Crystal record: W2S3I2Br2 (P1)

This crystal was built from W2O3I4 (C2/m) by replacing 50% of the I by Br in an ordered pattern, then replacing O by S.

The geometry is from r2SCAN+rVV10 (VASP, 520 eV cutoff).

Computing times, on virtual CPUs of a shared Intel Xeon server
Method | k-points | One run
r2SCAN+rVV10 (VASP) | 5×5×4 | 11 min on 16 CPUs
HSE06 (VASP) | 3×3×2 | 41 min on 16 CPUs
One run is the wall time to compute the 18-atom cell from scratch, at fixed geometry with those k-points, plus any analysis of its bands, orbitals and charges, which differs between methods.

An atom moved by 1.3 Å as the cell relaxed, so its bonds may not be those that it was built with. The cell's proportions changed by 22% as it relaxed. The formation energy's elemental references include the Br2 molecule, the I2 molecule and the S8 molecule.

The crystal is triclinic (P1). Its primitive cell in extended XYZ format, in Å:
18
Lattice="8.9967 -3.7934 0.1629 8.9784 3.7591 0.0688 -5.24 -0.0949 7.7194" pbc="T T T"
S 0.122 -0.113 7.55
S 11.999 -0.03 0.657
S 2.367 1.023 0.509
S 1.552 2.216 7.352
S 1.552 -2.455 7.462
S 2.36 -1.046 0.428
I -0.431 0.034 2.18
I 4.227 -0.124 6.038
I 5.107 -1.888 2.763
I 7.767 1.566 5.166
Br 13.146 -0.142 5.897
Br 8.72 0.001 1.614
Br 7.714 -1.895 5.462
Br 5.064 1.999 2.513
W 8.285 -1.794 7.907
W 8.255 1.532 7.861
W 3.667 -2.369 7.786
W 3.675 2.15 7.739

Formation energy (eV/atom): r2SCAN+rVV10 gives −0.387
Volume per atom (Å³): r2SCAN+rVV10 gives 29.36

It has no band gap in r2SCAN+rVV10.